Relaxed structures: TiNb2Mo3

In TiNb2Mo3, every Ti atom was replaced by Zr, Hf or W. Each began in the structure of TiNb2Mo3, and the atoms and the lattice relaxed within its symmetry.

TiNb2Mo3 (P4/mmm), relaxed in r2SCAN+SOC:
{"group": "P4/mmm", "cell": {"a": 3.201, "c": 9.581}, "sites": [["Mo", "1d", 0.5, 0.5, 0.5], ["Mo", "2h", 0.5, 0.5, 0.1653], ["Nb", "2g", 0, 0, 0.3309], ["Ti", "1a", 0, 0, 0]]}

ZrNb2Mo3 (P4/mmm), relaxed in PBEsol:
{"group": "P4/mmm", "cell": {"a": 3.216, "c": 9.761}, "sites": [["Mo", "1d", 0.5, 0.5, 0.5], ["Mo", "2h", 0.5, 0.5, 0.1773], ["Nb", "2g", 0, 0, 0.3358], ["Zr", "1a", 0, 0, 0]]}

ZrNb2Mo3 (P4/mmm), relaxed in r2SCAN+SOC:
{"group": "P4/mmm", "cell": {"a": 3.241, "c": 9.871}, "sites": [["Mo", "1d", 0.5, 0.5, 0.5], ["Mo", "2h", 0.5, 0.5, 0.1788], ["Nb", "2g", 0, 0, 0.3359], ["Zr", "1a", 0, 0, 0]]}

HfNb2Mo3 (P4/mmm), relaxed in r2SCAN+SOC:
{"group": "P4/mmm", "cell": {"a": 3.234, "c": 9.833}, "sites": [["Hf", "1a", 0, 0, 0], ["Mo", "1d", 0.5, 0.5, 0.5], ["Mo", "2h", 0.5, 0.5, 0.1774], ["Nb", "2g", 0, 0, 0.3351]]}

WNb2Mo3 (P4/mmm), relaxed in PBEsol:
{"group": "P4/mmm", "cell": {"a": 3.174, "c": 9.548}, "sites": [["Mo", "1d", 0.5, 0.5, 0.5], ["Mo", "2h", 0.5, 0.5, 0.1623], ["Nb", "2g", 0, 0, 0.3323], ["W", "1a", 0, 0, 0]]}

WNb2Mo3 (P4/mmm), relaxed in r2SCAN+SOC:
{"group": "P4/mmm", "cell": {"a": 3.196, "c": 9.618}, "sites": [["Mo", "1d", 0.5, 0.5, 0.5], ["Mo", "2h", 0.5, 0.5, 0.1617], ["Nb", "2g", 0, 0, 0.3323], ["W", "1a", 0, 0, 0]]}

ZrNb2Mo3 (P4/mmm), held on the lattice of TiNb2Mo3, relaxed in r2SCAN:
{"group": "P4/mmm", "cell": {"a": 3.202, "c": 9.575}, "sites": [["Mo", "1d", 0.5, 0.5, 0.5], ["Mo", "2h", 0.5, 0.5, 0.1756], ["Nb", "2g", 0, 0, 0.3354], ["Zr", "1a", 0, 0, 0]]}

ZrNb2Mo3 (P4/mmm), held on the lattice of TiNb2Mo3, relaxed in PBEsol:
{"group": "P4/mmm", "cell": {"a": 3.176, "c": 9.497}, "sites": [["Mo", "1d", 0.5, 0.5, 0.5], ["Mo", "2h", 0.5, 0.5, 0.1746], ["Nb", "2g", 0, 0, 0.3354], ["Zr", "1a", 0, 0, 0]]}

ZrNb2Mo3 (P4/mmm), held on the lattice of TiNb2Mo3, relaxed in r2SCAN+SOC:
{"group": "P4/mmm", "cell": {"a": 3.201, "c": 9.581}, "sites": [["Mo", "1d", 0.5, 0.5, 0.5], ["Mo", "2h", 0.5, 0.5, 0.1757], ["Nb", "2g", 0, 0, 0.3354], ["Zr", "1a", 0, 0, 0]]}
